Relaxed structures: Cs2NaFeBr6

In Cs2NaFeBr6, every Cs atom was replaced by K or Rb. Each began in the structure of Cs2NaFeBr6, and the atoms and the lattice relaxed within its symmetry.

Cs2NaFeBr6 (Fm-3m), spin-polarized, not the ground state, relaxed in mBEEF (VASP):
{"group": "Fm-3m", "cell": {"a": 11.074}, "sites": [["Br", "24e", 0, 0, 0.2673], ["Cs", "8c", 0.25, 0.25, 0.25], ["Fe", "4b", 0, 0, 0.5], ["Na", "4a", 0, 0, 0]]}

Cs2NaFeBr6 (Fm-3m), spin-polarized, not the ground state, relaxed in M06-SX (VASP):
{"group": "Fm-3m", "cell": {"a": 10.936}, "sites": [["Br", "24e", 0, 0, 0.2664], ["Cs", "8c", 0.25, 0.25, 0.25], ["Fe", "4b", 0, 0, 0.5], ["Na", "4a", 0, 0, 0]]}

Cs2NaFeBr6 (Fm-3m), spin-polarized, not the ground state, relaxed in HSE06 (VASP):
{"group": "Fm-3m", "cell": {"a": 11.024}, "sites": [["Br", "24e", 0, 0, 0.2681], ["Cs", "8c", 0.25, 0.25, 0.25], ["Fe", "4b", 0, 0, 0.5], ["Na", "4a", 0, 0, 0]]}

Cs2NaFeBr6 (Fm-3m), spin-polarized, not the ground state, relaxed in vdW-DF2 (SIESTA):
{"group": "Fm-3m", "cell": {"a": 11.167}, "sites": [["Br", "24e", 0, 0, 0.2633], ["Cs", "8c", 0.25, 0.25, 0.25], ["Fe", "4b", 0, 0, 0.5], ["Na", "4a", 0, 0, 0]]}

K2NaFeBr6 (Fm-3m), spin-polarized, not the ground state, unstable to distortion according to a learned potential, relaxed in mBEEF (VASP):
{"group": "Fm-3m", "cell": {"a": 10.779}, "sites": [["Br", "24e", 0, 0, 0.2638], ["Fe", "4b", 0, 0, 0.5], ["K", "8c", 0.25, 0.25, 0.25], ["Na", "4a", 0, 0, 0]]}

K2NaFeBr6 (Fm-3m), spin-polarized, not the ground state, unstable to distortion according to a learned potential, relaxed in HSE06 (VASP):
{"group": "Fm-3m", "cell": {"a": 10.817}, "sites": [["Br", "24e", 0, 0, 0.2653], ["Fe", "4b", 0, 0, 0.5], ["K", "8c", 0.25, 0.25, 0.25], ["Na", "4a", 0, 0, 0]]}

Rb2NaFeBr6 (Fm-3m), spin-polarized, not the ground state, relaxed in mBEEF (VASP):
{"group": "Fm-3m", "cell": {"a": 10.876}, "sites": [["Br", "24e", 0, 0, 0.2649], ["Fe", "4b", 0, 0, 0.5], ["Na", "4a", 0, 0, 0], ["Rb", "8c", 0.25, 0.25, 0.25]]}

Rb2NaFeBr6 (Fm-3m), spin-polarized, not the ground state, relaxed in M06-SX (VASP):
{"group": "Fm-3m", "cell": {"a": 10.796}, "sites": [["Br", "24e", 0, 0, 0.2647], ["Fe", "4b", 0, 0, 0.5], ["Na", "4a", 0, 0, 0], ["Rb", "8c", 0.25, 0.25, 0.25]]}

Rb2NaFeBr6 (Fm-3m), spin-polarized, not the ground state, relaxed in HSE06 (VASP):
{"group": "Fm-3m", "cell": {"a": 10.893}, "sites": [["Br", "24e", 0, 0, 0.2663], ["Fe", "4b", 0, 0, 0.5], ["Na", "4a", 0, 0, 0], ["Rb", "8c", 0.25, 0.25, 0.25]]}

Rb2NaFeBr6 (Fm-3m), spin-polarized, not the ground state, relaxed in vdW-DF2 (SIESTA):
{"group": "Fm-3m", "cell": {"a": 11.038}, "sites": [["Br", "24e", 0, 0, 0.2619], ["Fe", "4b", 0, 0, 0.5], ["Na", "4a", 0, 0, 0], ["Rb", "8c", 0.25, 0.25, 0.25]]}

Rb2NaFeBr6 (Fm-3m), held on the lattice of Cs2NaFeBr6, spin-polarized, relaxed in PBEsol (VASP):
{"group": "Fm-3m", "cell": {"a": 10.82}, "sites": [["Br", "24e", 0, 0, 0.266], ["Fe", "4b", 0, 0, 0.5], ["Na", "4a", 0, 0, 0], ["Rb", "8c", 0.25, 0.25, 0.25]]}

Rb2NaFeBr6 (Fm-3m), held on the lattice of Cs2NaFeBr6, spin-polarized, relaxed in mBEEF (VASP):
{"group": "Fm-3m", "cell": {"a": 11.072}, "sites": [["Br", "24e", 0, 0, 0.2671], ["Fe", "4b", 0, 0, 0.5], ["Na", "4a", 0, 0, 0], ["Rb", "8c", 0.25, 0.25, 0.25]]}

Rb2NaFeBr6 (Fm-3m), held on the lattice of Cs2NaFeBr6, spin-polarized, relaxed in HSE06 (VASP):
{"group": "Fm-3m", "cell": {"a": 11.025}, "sites": [["Br", "24e", 0, 0, 0.268], ["Fe", "4b", 0, 0, 0.5], ["Na", "4a", 0, 0, 0], ["Rb", "8c", 0.25, 0.25, 0.25]]}
